Relaxed structures: Pt3Bi2S2

One point defect at a time was put into Pt3Bi2S2: S vacancy; Bi vacancy. The perfect cell has 28 atoms. Its lattice was held, and the atoms relaxed.

Pt3Bi2S2 (I213), relaxed in PBE (VASP):
{"group": "I2_13", "cell": {"a": 8.564}, "sites": [["Bi", "8a", 0.0079, 0.0079, 0.0079], ["Pt", "12b", 0, 0.25, 0.2894], ["S", "8a", 0.2282, 0.2718, 0.7282]]}

A neutral S vacancy in Pt3Bi2S2 (I213), 28-atom cell, relaxed in PBE (VASP):
{"group": "R3", "cell": {"a": 12.112, "c": 14.834}, "sites": [["Bi", "3a", 0, 0, 0.5076], ["Bi", "3a", 0, 0, 0.9759], ["Bi", "9b", 0.0129, 0.5148, 0.0015], ["Bi", "9b", 0.1708, 0.8187, 0.8418], ["Pt", "9b", 0.1037, 0.6774, 0.1778], ["Pt", "9b", 0.112, 0.6827, 0.6764], ["Pt", "9b", 0.1531, 0.0635, 0.3331], ["Pt", "9b", 0.1785, 0.0538, 0.8171], ["S", "3a", 0, 0, 0.7272], ["S", "9b", 0.0113, 0.4882, 0.7514], ["S", "9b", 0.0121, 0.4801, 0.2546]]}

A neutral Bi vacancy in Pt3Bi2S2 (I213), 28-atom cell, relaxed in PBE (VASP):
{"group": "R3", "cell": {"a": 12.112, "c": 14.834}, "sites": [["Bi", "3a", 0, 0, 0.0196], ["Bi", "9b", 0.0159, 0.4997, 0.5007], ["Bi", "9b", 0.154, 0.8095, 0.3243], ["Pt", "9b", 0.0075, 0.7804, 0.9853], ["Pt", "9b", 0.0145, 0.7449, 0.4884], ["Pt", "9b", 0.0509, 0.1633, 0.1876], ["Pt", "9b", 0.069, 0.1849, 0.6696], ["S", "3a", 0, 0, 0.2918], ["S", "3a", 0, 0, 0.7544], ["S", "9b", 0.001, 0.4868, 0.7501], ["S", "9b", 0.1504, 0.355, 0.5694]]}
